Computed properties of VNbSiGe (Pmm2)

VNbSiGe was derived from TiNbSiGe (Pmm2; itself made from TiSi by substitution) by replacing Ti by V.

Method
The geometry is from PBEsol (our DFT code, 420 eV cutoff) under symmetry constraints. Values from the hybrid HSE06 (our DFT code) follow a separate relaxation.

Computing times, on virtual CPUs of a shared AMD EPYC server
Method | k-points | One run
PBEsol (our DFT code) | 10×10×8 | 45 s on 1 CPU
r2SCAN (our DFT code) | 10×10×8 | 82 s on 1 CPU
r2SCAN-L (VASP) | 10×10×8 | not given
HSE03 (our DFT code) | 8×8×7 | 95 s on 2 CPUs
HSE06 (our DFT code) | 8×8×7 | 98 s on 2 CPUs
One run is the wall time to compute the 4-atom cell from scratch, at fixed geometry with those k-points, plus any analysis of its bands, orbitals and charges, which differs between methods.

The cell's proportions changed by 22% as it relaxed. The plasma energy is the unscreened one, from the bands' slopes on the Fermi surface, which was sampled on a fine grid of its own, and not on the k-mesh. It is not the plasmon's energy, which is shifted by transitions between bands. Among metals that have been measured, Drude fits to optical data mostly come within 10% of such values for simple and noble metals. They are up to about 40% lower for transition metals and their compounds, and lower still for strongly correlated ones. The mean over directions is a root mean square. The resistivity is only the part that phonons cause in a perfect, ordered crystal, by the Boltzmann equation with harmonic phonons and no thermal expansion. In tests, half of 74 compounds measured 1.1 to 2 times r2SCAN's value, or 1.2 to 2.1 times PBEsol's, in part from their defects. A quarter measured more, carbides often several times as much, and a few about a third less than was computed. The mean over directions is the inverse of the mean conductivity, and is near a polycrystal's value. HSE06 tends to make a metal's bands too wide and its moments too large, so a GGA is often nearer to measurement.

Properties
Property | Method and value
Formation energy (eV/atom) | PBEsol gives −0.315, HSE06 gives −0.301
Volume per atom (Å³) | PBEsol gives 14.86, HSE06 gives 14.95
Resistivity from phonons at 300 K (mean over directions), in μΩ cm | PBEsol gives 20.2
Drude plasma energy (mean over directions), in eV | PBEsol gives 4.69

It has no band gap in PBEsol, and the states at the Fermi level are mainly V d and Nb d. It has none in HSE03 or HSE06 either. r2SCAN-L in the program VASP disagrees on the formation energy, giving −0.168 eV/atom.

Stability
At 0 K, PBEsol finds no imaginary vibration in a supercell of 192 atoms, though r2SCAN in our DFT code finds an imaginary vibration in a supercell of 192 atoms, which may only come from too few k-points.

Structure
The crystal is orthorhombic (Pmm2). Its primitive cell in fractional coordinates:
a, b, c = 3.088, 3.988, 4.829 Å; α, β, γ = 90°, 90°, 90°
Si 0.5 0.5 0.1072
V 0 0 0.9822
Ge 0 0.5 0.6465
Nb 0.5 0 0.467